Relaxed structures from a DFT study of interstitial H in GeSe (Pnma)

They can include metastable forms and reference structures, such as a clean host or a free molecule. Learned potentials proposed many of the starting structures, and made any amorphous part.

A periodic cell (Ge24HSe24, charge +1), relaxed in r2SCAN+rVV10:
49
Lattice="0 -3.7969 -9.0978 0 -11.3908 0 -10.9665 0 -4.5489" pbc="T T T"
Se -9.385 -12.288 -11.463
Se -9.374 -8.491 -11.479
Se -9.39 -4.701 -11.459
Ge -6.918 -12.254 -10.851
Ge -6.906 -8.457 -10.837
Ge -6.935 -4.688 -10.85
Ge -1.401 -12.295 -9.494
Ge -1.392 -8.561 -9.536
Ge -1.417 -4.85 -9.481
Se -7.215 -10.37 -9.169
Se -7.232 -6.577 -9.158
Se -7.232 -2.78 -9.174
Se -3.892 -12.384 -9.06
Se -3.902 -8.59 -9.069
Se -3.925 -4.796 -9.07
Ge -9.665 -10.39 -8.565
Ge -9.684 -2.803 -8.551
Ge -9.688 -6.593 -8.545
Ge -4.26 -10.496 -7.393
Ge -4.288 -6.701 -7.392
Ge -4.272 -2.907 -7.395
Se -9.33 -12.285 -6.89
Se -9.333 -8.495 -6.881
Se -9.323 -4.692 -6.876
Se -1.73 -10.473 -6.824
Se -1.766 -6.638 -6.778
Se -1.771 -2.897 -6.773
Ge -6.859 -12.261 -6.276
Ge -6.863 -8.469 -6.263
Ge -6.844 -4.671 -6.259
Ge -1.234 -12.38 -5.186
Ge -1.232 -8.549 -5.202
Ge -1.369 -4.761 -5.074
Se -7.176 -10.377 -4.587
Se -7.184 -6.578 -4.582
Se -7.173 -2.772 -4.592
Se -3.756 -12.403 -4.481
Se -3.766 -8.551 -4.512
Se -3.827 -4.801 -4.421
Ge -9.656 -10.402 -4.052
Ge -9.665 -6.6 -4.066
Ge -9.655 -2.794 -4.064
Ge -3.688 -10.47 -3.105
Ge -4.137 -6.689 -2.714
Ge -4.154 -2.928 -2.719
H -4.893 -10.492 -2.183
Se -1.548 -10.483 -2.093
Se -1.668 -6.665 -2.132
Se -1.685 -2.873 -2.137

A periodic cell (Ge24HSe24, charge -1), relaxed in r2SCAN+rVV10:
49
Lattice="0 -3.7969 -9.0978 0 -11.3908 0 -10.9665 0 -4.5489" pbc="T T T"
H -6.859 -10.44 -11.689
Se -9.225 -12.286 -11.515
Se -9.252 -8.605 -11.515
Se -9.207 -4.743 -11.444
Ge -6.765 -12.01 -10.902
Ge -6.813 -8.825 -10.899
Ge -6.774 -4.72 -10.656
Ge -1.308 -12.431 -9.608
Ge -1.302 -8.593 -9.627
Ge -1.342 -4.822 -9.621
Se -3.789 -12.434 -9.038
Se -7.198 -10.433 -8.968
Se -3.786 -8.656 -9.049
Se -7.214 -6.62 -9.047
Se -3.826 -4.852 -9.044
Se -7.159 -2.821 -9.038
Ge -9.637 -2.82 -8.668
Ge -9.707 -10.463 -8.57
Ge -9.679 -6.637 -8.636
Ge -4.145 -10.555 -7.363
Ge -4.153 -6.775 -7.369
Ge -4.188 -2.951 -7.38
Se -9.502 -4.692 -6.961
Se -9.405 -12.355 -6.896
Se -9.418 -8.552 -6.918
Se -1.667 -6.721 -6.754
Se -1.67 -10.529 -6.739
Ge -6.99 -4.674 -6.701
Se -1.703 -2.92 -6.744
Ge -6.916 -8.497 -6.452
Ge -6.901 -12.322 -6.356
Ge -1.331 -8.623 -5.077
Ge -1.349 -4.81 -5.075
Ge -1.374 -12.421 -5.044
Se -7.237 -6.546 -4.933
Se -7.136 -10.396 -4.679
Se -7.142 -2.885 -4.741
Se -3.856 -12.431 -4.486
Se -3.81 -8.631 -4.494
Se -3.817 -4.857 -4.486
Ge -9.635 -6.668 -4.147
Ge -9.549 -10.447 -4.027
Ge -9.537 -2.853 -4.044
Ge -4.214 -10.537 -2.812
Ge -4.067 -6.755 -2.796
Ge -4.225 -2.96 -2.809
Se -1.711 -10.524 -2.195
Se -1.615 -6.725 -2.201
Se -1.727 -2.913 -2.2

A periodic cell (Ge24HSe24, atomic moments summing to 0.6 μB), relaxed in r2SCAN+rVV10:
49
Lattice="0 -3.7969 -9.0978 0 -11.3908 0 -10.9665 0 -4.5489" pbc="T T T"
Se -9.479 -12.299 -11.629
Se -9.32 -8.51 -11.496
Se -9.327 -4.689 -11.519
H -6.038 -12.306 -11.438
Ge -6.841 -8.469 -10.906
Ge -6.854 -4.705 -10.909
Ge -7.286 -12.29 -10.539
Ge -1.337 -12.369 -9.618
Ge -1.325 -8.561 -9.621
Ge -1.35 -4.772 -9.632
Se -7.189 -6.594 -9.21
Se -3.83 -12.384 -9.07
Se -7.167 -10.327 -9.109
Se -3.804 -8.598 -9.064
Se -3.832 -4.796 -9.091
Se -7.17 -2.86 -9.105
Ge -9.661 -6.626 -8.588
Ge -9.707 -10.387 -8.507
Ge -9.715 -2.829 -8.504
Ge -4.14 -10.502 -7.37
Ge -4.142 -6.696 -7.399
Ge -4.145 -2.897 -7.392
Se -9.262 -12.3 -6.872
Se -9.245 -8.479 -6.878
Se -9.277 -4.731 -6.888
Se -1.655 -10.472 -6.788
Se -1.659 -6.684 -6.772
Se -1.669 -2.889 -6.807
Ge -6.736 -8.478 -6.257
Ge -6.758 -4.689 -6.271
Ge -6.734 -12.278 -6.247
Ge -1.329 -12.375 -5.122
Ge -1.292 -8.575 -5.102
Ge -1.315 -4.768 -5.119
Se -7.128 -10.383 -4.588
Se -7.093 -6.587 -4.573
Se -7.113 -2.799 -4.584
Se -3.807 -12.389 -4.528
Se -3.77 -8.593 -4.494
Se -3.781 -4.804 -4.539
Ge -9.64 -10.468 -4.201
Ge -9.616 -6.544 -4.174
Ge -9.621 -2.816 -4.087
Ge -4.114 -2.913 -2.864
Ge -4.114 -10.503 -2.819
Ge -4.092 -6.692 -2.821
Se -1.636 -10.479 -2.223
Se -1.618 -6.673 -2.205
Se -1.644 -2.883 -2.221

A periodic cell (Ge24HSe24, charge +1), relaxed in r2SCAN+rVV10:
49
Lattice="0 -3.7969 -9.0978 0 -11.3908 0 -10.9665 0 -4.5489" pbc="T T T"
Se -9.398 -12.3 -11.455
Se -9.391 -8.489 -11.471
Se -9.367 -4.696 -11.476
Ge -6.947 -12.27 -10.832
Ge -6.925 -8.465 -10.836
Ge -6.901 -4.657 -10.828
Ge -1.415 -12.484 -9.485
Ge -1.409 -8.532 -9.489
Ge -1.405 -4.804 -9.528
Se -7.256 -10.373 -9.155
Se -7.224 -6.578 -9.162
Se -3.922 -12.423 -9.065
Se -3.897 -8.622 -9.066
Se -3.917 -4.817 -9.073
Se -7.238 -2.777 -9.148
Ge -9.676 -6.597 -8.558
Ge -9.708 -10.399 -8.532
Ge -9.694 -2.8 -8.54
Ge -4.242 -10.532 -7.389
Ge -4.265 -6.728 -7.397
Ge -4.283 -2.932 -7.389
Se -9.334 -12.293 -6.867
Se -9.347 -8.488 -6.877
Se -9.346 -4.703 -6.875
Se -1.736 -10.527 -6.797
Se -1.728 -6.691 -6.842
Se -1.761 -2.877 -6.775
Ge -6.849 -12.268 -6.262
Ge -6.871 -8.468 -6.279
Ge -6.874 -4.679 -6.267
Ge -1.174 -8.606 -5.226
Ge -1.247 -4.786 -5.199
Ge -1.353 -12.383 -5.08
Se -7.172 -10.37 -4.59
Se -7.194 -6.584 -4.591
Se -7.183 -2.786 -4.585
Se -3.703 -8.659 -4.522
Se -3.777 -4.793 -4.505
Se -3.818 -12.426 -4.438
Ge -9.651 -10.393 -4.061
Ge -9.669 -6.612 -4.051
Ge -9.664 -2.795 -4.074
Ge -3.681 -6.734 -3.124
Ge -4.147 -10.546 -2.753
Ge -4.144 -2.915 -2.722
H -4.921 -6.838 -2.228
Se -1.684 -10.507 -2.137
Se -1.552 -6.721 -2.084
Se -1.679 -2.905 -2.129

A periodic cell (Ge24HSe24, charge -1), relaxed in r2SCAN+rVV10:
49
Lattice="0 -3.7969 -9.0978 0 -11.3908 0 -10.9665 0 -4.5489" pbc="T T T"
Se -9.234 -12.335 -11.507
Se -9.358 -8.522 -11.509
Se -9.254 -4.723 -11.504
Ge -6.728 -12.305 -10.86
Ge -6.924 -8.496 -10.871
Ge -6.758 -4.693 -10.885
Ge -1.474 -12.372 -9.641
Se -7.179 -10.4 -9.194
Se -7.14 -6.61 -9.198
Se -7.141 -2.826 -9.191
Se -3.848 -12.38 -8.953
Se -3.815 -4.835 -9.04
Se -3.621 -8.76 -8.789
Ge -9.652 -10.44 -8.607
Ge -9.633 -6.642 -8.645
Ge -9.629 -2.842 -8.65
Ge -4.064 -6.703 -7.311
Ge -4.027 -2.952 -7.282
Se -9.297 -4.743 -6.966
Se -9.281 -12.342 -6.95
Ge -3.976 -10.594 -6.947
Se -9.318 -8.519 -6.941
Se -1.581 -6.73 -6.793
Se -1.511 -2.887 -6.832
Se -1.467 -10.563 -6.745
Ge -6.8 -12.299 -6.326
Ge -6.82 -8.489 -6.327
Ge -6.813 -4.705 -6.317
Ge -1.308 -12.435 -5.062
Ge -1.348 -4.799 -5.146
Ge -1.384 -8.623 -5.036
Se -3.829 -4.816 -4.817
Se -3.811 -12.435 -4.679
Se -7.156 -10.409 -4.658
Se -7.164 -2.818 -4.651
Se -3.821 -8.597 -4.625
Se -7.16 -6.601 -4.635
Ge -9.638 -10.427 -4.079
Ge -9.634 -6.658 -4.087
Ge -9.64 -2.809 -4.095
Ge -4.181 -10.493 -3.061
Ge -4.179 -3.125 -2.906
Se -1.751 -10.496 -2.26
H -4.87 -6.948 -2.171
Se -1.713 -6.616 -2.195
Ge -4.003 -5.635 -2.226
Se -1.712 -2.937 -2.227
Ge -1.396 -0.985 -0.594
Ge -1.165 -4.766 -0.519

A periodic cell (Ge48HSe48, atomic moments summing to 0.6 μB), relaxed in r2SCAN+rVV10:
97
Lattice="-10.9665 0 9.0978 10.9665 0 9.0978 0 11.3908 9.0978" pbc="T T T"
Se -1.657 0.951 2.33
Ge -1.381 2.857 4.025
Se 3.893 0.874 4.609
Ge 1.346 0.942 5.155
Ge 1.372 4.785 5.167
Ge -4.131 0.953 6.319
Se 1.632 2.859 6.842
Se 1.6 6.684 6.844
Se -1.618 0.958 6.877
Se -1.613 4.756 6.871
Ge 4.144 2.865 7.414
Ge -1.353 2.858 8.583
Ge -1.357 6.658 8.579
Se -7.126 0.963 9.075
Se 3.865 0.955 9.102
Se 3.866 4.773 9.093
Se -3.863 6.653 9.146
Se -3.86 2.856 9.16
Se 7.077 2.853 9.159
Ge -9.649 0.874 9.517
Ge 1.353 0.961 9.658
Ge 1.352 4.758 9.654
Ge 1.339 8.56 9.678
Ge -4.108 0.95 10.871
Ge 6.809 0.954 10.864
Ge -4.105 4.76 10.869
Ge 6.809 4.755 10.857
Ge -4.13 8.545 10.855
Se -9.519 2.828 11.159
Se -1.605 0.957 11.435
H -6.071 2.828 11.35
Se 1.619 2.86 11.355
Se -1.606 4.757 11.436
Se 1.608 6.653 11.369
Se -1.625 8.553 11.433
Se 1.586 10.477 11.357
Ge 4.124 2.866 11.937
Ge -6.841 6.698 11.92
Ge 4.113 6.652 11.927
Ge 4.1 10.428 11.877
Ge -7.297 2.902 12.329
Ge -1.351 2.854 13.139
Ge -1.354 6.656 13.144
Ge -1.38 10.449 13.138
Se 3.855 0.969 13.643
Se 3.853 4.758 13.643
Se -7.113 8.568 13.627
Se 3.849 8.566 13.613
Se -3.861 2.855 13.704
Se 7.078 2.855 13.71
Se -3.859 6.65 13.705
Se 7.085 6.656 13.705
Se -3.884 10.444 13.71
Se -7.026 4.901 13.797
Ge 1.348 0.953 14.2
Ge 1.345 4.759 14.204
Ge 1.342 8.554 14.194
Ge -4.112 0.962 15.412
Ge -4.111 4.747 15.412
Ge 6.841 4.753 15.414
Ge -4.132 8.544 15.414
Ge 6.834 8.557 15.407
Se 1.604 2.857 15.912
Se 1.622 6.665 15.9
Se 1.605 10.434 15.931
Se -1.618 0.956 15.984
Se -1.612 4.754 15.978
Se -1.623 8.553 15.977
Se 9.339 8.557 15.972
Ge 4.112 2.859 16.468
Ge -6.851 6.677 16.482
Ge 4.131 6.653 16.492
Ge -6.83 10.449 16.498
Ge 4.116 10.438 16.502
Ge -1.375 2.858 17.693
Ge -1.366 6.655 17.683
Ge -1.363 10.447 17.684
Ge 9.591 10.446 17.689
Se 3.845 4.749 18.181
Se -3.877 6.655 18.247
Se 3.86 8.539 18.217
Se -7.113 8.573 18.229
Se -3.871 10.449 18.241
Se 7.079 10.447 18.251
Ge 1.332 4.809 18.64
Ge 1.348 8.542 18.776
Ge -4.134 8.553 19.947
Se -1.654 4.758 20.519
Se 1.614 6.622 20.46
Se -1.629 8.549 20.525
Se 1.612 10.453 20.468
Ge 4.117 10.469 21.029
Ge -1.38 6.648 22.227
Ge -1.362 10.443 22.238
Se -3.867 10.454 22.799
Ge 1.341 8.553 23.29
Se 1.627 10.439 24.992

A periodic cell (Ge48HSe48, charge +1), relaxed in r2SCAN+rVV10:
97
Lattice="-10.9665 0 9.0978 10.9665 0 9.0978 0 11.3908 9.0978" pbc="T T T"
Se -1.621 0.92 2.28
Ge -1.335 2.812 3.98
Se 3.849 0.933 4.5
Ge 1.356 0.935 5.077
Ge 1.357 4.742 5.083
Ge -4.131 0.922 6.24
Se -1.605 0.921 6.802
Se 1.625 2.836 6.781
Se -1.625 4.719 6.826
Se 1.632 6.637 6.785
Ge 4.136 2.84 7.344
Ge -1.235 2.828 8.466
Ge -1.342 6.604 8.555
Se 3.898 0.933 9.042
Se 3.875 4.734 9.049
Se -7.093 0.934 9.06
Se -3.805 2.848 9.121
Se 7.12 2.828 9.123
Se -3.843 6.591 9.151
Ge -9.595 0.937 9.618
Ge 1.419 0.936 9.61
Ge 1.384 4.728 9.622
Ge 1.367 8.521 9.622
Ge -3.679 0.921 10.514
Ge 6.84 0.92 10.817
Ge 6.845 4.715 10.832
Ge -4.122 8.517 10.83
Ge -4.109 4.755 10.905
Se -9.357 2.837 11.328
Se 1.649 2.83 11.319
Se 1.634 6.623 11.325
Se 1.605 10.423 11.327
Se -1.61 4.723 11.434
Se -1.617 8.517 11.387
H -4.831 0.919 11.53
Se -1.508 0.922 11.486
Ge -6.873 2.847 11.897
Ge 4.147 2.831 11.902
Ge -6.837 6.633 11.903
Ge 4.129 6.63 11.902
Ge 4.088 10.413 11.892
Ge -1.329 6.648 13.109
Ge -1.337 10.42 13.079
Ge -1.365 2.899 13.2
Se 3.875 0.933 13.607
Se 7.121 2.817 13.646
Se -7.113 4.733 13.604
Se 3.87 4.729 13.601
Se -7.098 8.531 13.602
Se 3.854 8.527 13.602
Se -3.848 10.418 13.647
Se -3.855 2.827 13.7
Se -3.846 6.617 13.667
Se 7.123 6.616 13.668
Ge 1.379 0.935 14.176
Ge 1.375 4.731 14.178
Ge 1.357 8.515 14.18
Ge 6.828 4.708 15.336
Ge -4.135 8.522 15.337
Ge -4.112 0.92 15.413
Ge -4.135 4.732 15.392
Ge 6.833 8.496 15.394
Se 1.628 2.832 15.88
Se 1.632 6.622 15.883
Se -1.624 8.514 15.926
Se 1.625 10.422 15.877
Se -1.615 0.919 15.957
Se -1.629 4.731 15.958
Se 9.339 8.503 15.956
Ge 4.12 2.827 16.448
Ge -6.831 6.637 16.448
Ge 4.134 6.625 16.448
Ge 4.135 10.42 16.439
Ge -6.845 10.433 16.45
Ge -1.233 10.405 17.565
Ge -1.347 2.825 17.657
Ge -1.34 6.628 17.653
Ge 9.62 10.408 17.659
Se 3.872 8.525 18.146
Se 3.872 4.725 18.15
Se -3.842 6.643 18.248
Se -7.097 8.532 18.151
Se -3.805 10.384 18.22
Se 7.119 10.408 18.218
Ge 1.371 4.737 18.718
Ge 1.381 8.53 18.725
Ge -4.104 8.475 20.006
Se 1.635 6.633 20.424
Se 1.648 10.431 20.418
Se -1.615 4.715 20.484
Se -1.605 8.51 20.536
Ge 4.146 10.43 20.998
Ge -1.328 6.582 22.206
Ge -1.365 10.336 22.3
Se -3.854 10.406 22.802
Ge 1.373 8.528 23.277
Se 1.629 10.428 24.977

A periodic cell (Ge48HSe48, charge -1), relaxed in r2SCAN+rVV10:
97
Lattice="-10.9665 0 9.0978 10.9665 0 9.0978 0 11.3908 9.0978" pbc="T T T"
Se -1.628 0.952 2.323
Ge -1.353 2.846 4.024
Se 3.861 0.927 4.639
Ge 1.411 0.931 5.119
Ge 1.384 4.756 5.17
Ge -4.152 0.951 6.288
Se -1.653 0.944 6.873
Se 1.599 2.833 6.858
Se -1.639 4.745 6.874
Se 1.597 6.679 6.862
Ge 4.104 2.821 7.377
Ge -1.364 2.836 8.571
Ge -1.368 6.65 8.577
Se -7.103 1.016 9.009
Se 3.852 0.909 9.071
Se -3.86 2.853 9.144
Se 3.855 4.747 9.076
Se -3.863 6.636 9.148
Se 7.105 2.846 9.159
Ge 1.363 0.897 9.635
Ge -9.567 1.022 9.644
Ge 1.361 4.754 9.621
Ge 1.36 8.611 9.649
Ge -4.083 4.741 10.844
Ge 6.831 0.945 10.859
Ge -4.164 0.955 10.859
Ge 6.835 4.745 10.855
Ge -4.162 8.531 10.864
H -6.972 4.763 11.171
Se 1.61 2.831 11.315
Se -9.291 2.934 11.329
Se 1.606 6.671 11.325
Se 1.634 10.517 11.343
Se -1.646 0.95 11.428
Se -1.611 4.744 11.439
Se -1.644 8.541 11.429
Ge 4.102 2.828 11.885
Ge -6.792 3.193 11.881
Ge -6.809 6.38 11.908
Ge 4.1 6.669 11.877
Ge 4.129 10.538 11.996
Ge -1.361 2.829 13.136
Ge -1.359 6.657 13.137
Ge -1.356 10.442 13.124
Se 3.822 0.947 13.59
Se 3.84 4.749 13.573
Se 3.825 8.545 13.588
Se -3.854 2.846 13.71
Se 7.106 2.848 13.686
Se -3.852 6.642 13.71
Se 7.108 6.645 13.688
Se -7.126 8.581 13.731
Se -3.866 10.444 13.686
Se -7.066 4.766 13.877
Ge 1.31 0.912 14.137
Ge 1.329 4.75 14.087
Ge 1.316 8.585 14.136
Ge -4.167 0.941 15.393
Ge -4.124 4.744 15.416
Ge 6.831 4.747 15.387
Ge -4.167 8.548 15.391
Ge 6.816 8.54 15.39
Se 1.555 2.836 15.78
Se 1.559 6.661 15.781
Se 1.572 10.401 15.927
Se -1.662 0.94 15.982
Se -1.625 4.748 15.976
Se -1.661 8.549 15.978
Se 9.315 8.546 15.978
Ge 4.052 2.815 16.274
Ge 4.057 6.682 16.281
Ge 4.085 10.434 16.41
Ge -6.881 10.46 16.426
Ge -6.866 6.684 16.487
Ge -1.359 2.843 17.671
Ge -1.359 6.65 17.674
Ge -1.377 10.442 17.682
Ge 9.591 10.438 17.688
Se 3.786 4.745 17.856
Se 3.862 8.484 18.106
Se -7.119 8.594 18.181
Se -3.862 6.645 18.254
Se -3.877 10.446 18.255
Se 7.09 10.432 18.26
Ge 1.316 4.752 18.677
Ge 1.397 8.484 18.726
Ge -4.137 8.545 19.954
Se 1.664 6.58 20.423
Se 1.627 10.378 20.426
Se -1.631 4.746 20.518
Se -1.63 8.538 20.516
Ge 4.115 10.363 21.08
Ge -1.352 6.645 22.219
Ge -1.356 10.439 22.217
Se -3.864 10.436 22.787
Ge 1.386 8.571 23.319
Se 1.574 10.485 25.028

A periodic cell (Ge48HSe48, charge +1), relaxed in r2SCAN+rVV10:
97
Lattice="-10.9665 0 9.0978 10.9665 0 9.0978 0 11.3908 9.0978" pbc="T T T"
Se -1.595 0.906 2.276
Ge -1.324 2.813 3.968
Se 3.873 0.915 4.509
Ge 1.369 0.914 5.072
Ge 1.368 4.718 5.067
Ge -4.124 0.917 6.232
Se -1.604 0.903 6.806
Se 1.632 2.817 6.779
Se -1.585 4.706 6.786
Se 1.63 6.615 6.781
Ge 4.147 2.81 7.339
Ge -1.224 2.794 8.451
Ge -1.229 6.616 8.454
Se 3.892 0.915 9.05
Se 3.921 4.716 9.04
Se -7.074 0.926 9.055
Se -3.803 2.78 9.109
Se 7.12 2.799 9.103
Se -3.803 6.627 9.105
Ge -9.583 0.918 9.61
Ge 1.395 0.926 9.62
Ge 1.436 4.717 9.599
Ge 1.396 8.511 9.616
Ge -3.673 4.704 10.507
Ge 6.86 0.907 10.819
Ge 6.857 4.703 10.807
Ge -4.101 0.867 10.891
Ge -4.09 8.534 10.896
Se -9.351 2.815 11.321
Se 1.657 2.824 11.318
Se 1.655 6.609 11.314
Se 1.637 10.409 11.32
Se -1.594 0.906 11.418
Se -1.586 8.503 11.422
H -4.831 4.71 11.521
Se -1.487 4.703 11.459
Ge -6.868 2.803 11.895
Ge 4.16 2.82 11.897
Ge -6.863 6.631 11.895
Ge 4.158 6.619 11.896
Ge 4.137 10.415 11.894
Ge -1.32 10.429 13.101
Ge -1.358 2.731 13.183
Ge -1.358 6.673 13.188
Se 3.892 0.92 13.603
Se 7.125 2.809 13.628
Se -7.096 4.717 13.602
Se 3.9 4.718 13.605
Se 7.124 6.601 13.625
Se -7.091 8.516 13.607
Se 3.888 8.517 13.601
Se -3.852 2.798 13.685
Se -3.853 6.607 13.686
Se -3.844 10.405 13.652
Ge 1.388 0.926 14.172
Ge 1.394 4.717 14.164
Ge 1.385 8.511 14.173
Ge 6.848 4.704 15.323
Ge 6.839 8.491 15.321
Ge -4.119 0.886 15.378
Ge -4.096 4.699 15.4
Ge -4.124 8.514 15.377
Se -1.61 0.891 15.945
Se 1.634 2.824 15.875
Se -1.596 4.702 15.944
Se 1.63 6.611 15.875
Se -1.612 8.513 15.939
Se 9.359 8.509 15.909
Se 1.634 10.408 15.877
Ge 4.129 2.828 16.448
Ge -6.821 6.627 16.435
Ge 4.126 6.616 16.443
Ge -6.82 10.422 16.444
Ge 4.141 10.407 16.444
Ge -1.335 6.609 17.647
Ge -1.331 10.41 17.64
Ge 9.637 10.385 17.647
Ge -1.339 2.795 17.65
Se -7.072 8.518 18.146
Se 3.898 4.721 18.159
Se -3.844 6.608 18.198
Se 3.888 8.51 18.152
Se -3.842 10.425 18.227
Se 7.127 10.373 18.231
Ge 1.388 4.72 18.71
Ge 1.38 8.522 18.715
Ge -4.107 8.495 19.913
Se 1.617 6.621 20.422
Se 1.638 10.42 20.423
Se -1.598 4.706 20.461
Se -1.597 8.507 20.471
Ge 4.138 10.414 20.997
Ge -1.324 6.599 22.163
Ge -1.32 10.374 22.196
Se -3.844 10.396 22.745
Ge 1.371 8.523 23.273
Se 1.639 10.419 24.976

A periodic cell (Ge24HSe24, charge +1), relaxed in r2SCAN+rVV10:
49
Lattice="0 -3.7969 -9.0978 0 -11.3908 0 -10.9665 0 -4.5489" pbc="T T T"
Se -9.301 -12.301 -11.517
Se -9.276 -8.53 -11.471
Se -9.302 -4.702 -11.485
Ge -6.83 -12.206 -10.971
Ge -6.834 -4.769 -10.955
Ge -6.811 -8.486 -10.82
Ge -1.297 -8.645 -9.557
Ge -1.254 -4.691 -9.585
Se -7.337 -2.793 -9.38
Se -7.144 -10.417 -9.18
Se -7.165 -6.573 -9.169
Se -3.733 -4.803 -9.054
Se -3.761 -12.394 -9.049
Se -3.786 -8.589 -9.048
H -5.971 -2.776 -8.828
Ge -9.623 -10.439 -8.594
Ge -9.638 -6.621 -8.597
Ge -10.353 -2.831 -8.183
Ge -4.127 -10.503 -7.381
Ge -4.101 -6.7 -7.369
Ge -4.021 -2.913 -7.354
Se -9.251 -8.522 -6.941
Se -9.357 -12.271 -6.828
Se -1.635 -10.471 -6.751
Se -1.618 -6.687 -6.752
Se -9.37 -4.764 -6.844
Se -1.586 -2.868 -6.756
Ge -6.855 -12.31 -6.292
Ge -6.768 -8.486 -6.327
Ge -6.845 -4.657 -6.314
Ge -1.317 -12.339 -5.084
Ge -1.286 -8.576 -5.06
Ge -1.308 -4.789 -5.092
Se -7.106 -6.576 -4.662
Se -7.127 -10.392 -4.638
Se -7.149 -2.803 -4.591
Se -3.785 -12.401 -4.512
Se -3.773 -8.598 -4.507
Se -3.771 -4.797 -4.537
Ge -9.615 -10.418 -4.106
Ge -9.606 -6.595 -4.098
Ge -9.625 -2.837 -4.03
Ge -4.107 -2.922 -2.883
Ge -4.124 -10.5 -2.823
Ge -4.135 -6.709 -2.841
Se -1.646 -10.462 -2.222
Se -1.66 -6.667 -2.212
Se -1.579 -2.883 -2.135
Ge -1.292 -8.559 -0.548

A periodic cell (Ge24HSe24, charge +1), relaxed in r2SCAN+rVV10:
49
Lattice="0 -3.7969 -9.0978 0 -11.3908 0 -10.9665 0 -4.5489" pbc="T T T"
Se -9.373 -12.307 -11.462
Se -9.348 -8.488 -11.464
Se -9.334 -4.706 -11.465
Ge -6.94 -12.264 -10.842
Ge -6.865 -8.477 -10.847
Ge -6.841 -4.671 -10.836
Ge -1.335 -8.552 -9.633
Ge -1.352 -4.741 -9.636
H -4.892 -12.354 -9.544
Se -7.237 -10.37 -9.156
Se -7.187 -6.586 -9.17
Se -7.204 -2.784 -9.158
Se -3.808 -8.601 -9.055
Se -3.831 -4.764 -9.047
Se -3.586 -12.377 -8.848
Ge -9.68 -6.532 -8.668
Ge -9.721 -10.477 -8.634
Ge -9.679 -2.819 -8.58
Ge -4.166 -6.693 -7.4
Ge -4.136 -10.406 -7.274
Ge -4.163 -2.966 -7.276
Se -9.402 -8.491 -6.988
Se -9.333 -12.306 -6.903
Se -9.325 -4.712 -6.914
Se -1.672 -10.466 -6.726
Se -1.702 -6.646 -6.748
Se -1.689 -2.869 -6.712
Ge -6.853 -12.271 -6.308
Ge -6.852 -4.67 -6.288
Ge -6.875 -8.458 -6.244
Ge -1.362 -8.537 -5.081
Ge -1.367 -12.354 -5.019
Ge -1.382 -4.775 -5.033
Se -7.193 -10.371 -4.615
Se -7.207 -6.581 -4.592
Se -7.206 -2.78 -4.622
Se -3.856 -12.376 -4.491
Se -3.839 -8.578 -4.533
Se -3.882 -4.793 -4.475
Ge -9.688 -2.803 -4.058
Ge -9.656 -10.43 -4.033
Ge -9.665 -6.587 -4.025
Ge -4.128 -10.469 -2.836
Ge -4.137 -6.709 -2.822
Ge -4.222 -2.89 -2.801
Se -1.621 -10.498 -2.3
Se -1.611 -6.608 -2.292
Se -1.733 -2.858 -2.191
Ge -0.644 -8.543 -0.938

A periodic cell (Ge24HSe24, charge -1), relaxed in r2SCAN+rVV10:
49
Lattice="0 -3.7969 -9.0978 0 -11.3908 0 -10.9665 0 -4.5489" pbc="T T T"
Ge -9.7 -14.148 -13.09
Ge -9.659 -10.396 -13.071
Ge -9.717 -6.582 -13.104
Se -9.267 -12.273 -11.383
Se -9.308 -8.471 -11.427
Se -9.468 -4.661 -11.444
H -4.974 -5.445 -11.073
Ge -6.796 -8.438 -10.853
Ge -6.857 -4.538 -10.867
Ge -6.773 -12.241 -10.739
Ge -1.393 -12.374 -9.652
Ge -1.416 -8.627 -9.657
Ge -1.373 -4.826 -9.56
Se -7.116 -6.496 -9.206
Se -7.153 -10.32 -9.119
Se -3.828 -12.436 -9.012
Se -3.828 -8.651 -9.009
Se -7.153 -2.722 -9.036
Se -3.778 -4.808 -8.817
Ge -9.638 -10.354 -8.564
Ge -9.588 -6.542 -8.618
Ge -9.635 -2.746 -8.532
Ge -4.11 -10.537 -7.348
Ge -4.088 -2.915 -7.221
Ge -4.045 -6.734 -7.141
Se -9.345 -12.228 -6.851
Se -9.294 -8.431 -6.921
Se -9.326 -4.674 -6.879
Se -1.527 -6.862 -6.844
Se -1.624 -10.571 -6.721
Se -1.593 -2.889 -6.747
Ge -6.854 -12.219 -6.267
Ge -6.83 -8.433 -6.255
Ge -6.854 -4.624 -6.229
Ge -1.241 -4.909 -5.179
Ge -1.301 -8.674 -5.064
Ge -1.338 -12.449 -5.002
Se -3.718 -5.019 -4.831
Se -7.205 -10.332 -4.593
Se -7.182 -6.55 -4.566
Se -7.208 -2.717 -4.553
Se -3.837 -12.459 -4.53
Se -3.801 -8.714 -4.532
Ge -4.148 -6.699 -3.005
Ge -4.175 -10.613 -2.846
Ge -4.353 -2.932 -2.814
Se -1.708 -6.727 -2.288
Se -1.722 -10.537 -2.16
Se -1.866 -2.878 -2.142
